Computed properties of CuRe2O8 (P-3m1)

CuRe2O8 was built from CoRe2O8 (P-3m1) by replacing Co by Cu.

Structure relaxed by r2SCAN+rVV10 in our DFT code. Relaxed separately: rVV10 (our DFT code).

Computing times, on virtual CPUs of a shared AMD EPYC server
Method | k-points | One run
r2SCAN+rVV10 (our DFT code) | 6×6×5 | 57 s on 1 CPU
r2SCAN+rVV10 (VASP) | 6×6×5 | not given
rVV10 (our DFT code) | 6×6×5 | 46 s on 1 CPU
TM (VASP) | 6×6×5 | not given
r2SCAN (our DFT code) | 6×6×5 | 39 s on 1 CPU
PBEsol+DMFT (w2dynamics) | 8×8×6 | not given
One run is the wall time to compute the 11-atom cell from scratch, at fixed geometry with those k-points, plus any analysis of its bands, orbitals and charges, which differs between methods. DMFT's k-points and times are for primitive cells, which can have fewer atoms, and one run covers its bands and all the iterations of its loop.

A machine-learned potential finds that this structure, once disturbed, distorts and gains at least 25 meV per atom. r2SCAN+rVV10 often misses the gap of magnetic compounds like this one. The density of states is a broadened average over interpolated bands, and can be 20% or more from the value at the Fermi level itself. Bulk CuRe2O8 was computed with parallel spins. At its relaxed geometry under rVV10, the lower of two antiparallel starts ends within 15 meV per magnetic atom, so the true order is left open.

Trigonal, P-3m1 (No. 164), with a = 5.666 Å, c = 5.995 Å
O 2d (2/3, 1/3, 0.426), 6i (0.1665, 0.3330, 0.195)
Cu 1a (0, 0, 0)
Re 2d (1/3, 2/3, 0.289)

Property | r2SCAN+rVV10 | rVV10
Formation energy (eV/atom) | −1.507 | −1.538
Spin moment per atom (μB) | 0.09 | 0.09
Volume per atom (Å³) | 15.15 | 15.76
Density of states within 0.4 eV of E_F (states/eV per atom) | 0.26 | 0.26
Highest phonon at Γ (cm⁻¹) | n/a | 976

It has no band gap in r2SCAN+rVV10, and the states at the Fermi level are mainly Cu d. The hybrid HISS in our DFT code has no result, as its electronic state failed the program's own checks. The hybrid HSE06 in our DFT code has no result, as its electronic state failed the program's own checks. Dynamical mean-field theory (PBEsol+DMFT in w2dynamics; U = 9.4 eV and J = 0.98 eV on Cu d; a static U of 8 eV on O p) describes the paramagnet at 600 K. Such results depend on U and J, and a gap is typically 0.6 eV off. The paramagnet is an insulator, whose states are 51% Cu d just below the gap and 77% just above. It has a gap of about 3.0 eV and unscreened d moments of up to 0.9 μB.

A sample of this composition has been made, with a cell that fits C2/m (Ni et al., 2026).

At 0 K, rVV10 finds it unstable, with imaginary vibration at the zone centre (down to 116i cm⁻¹).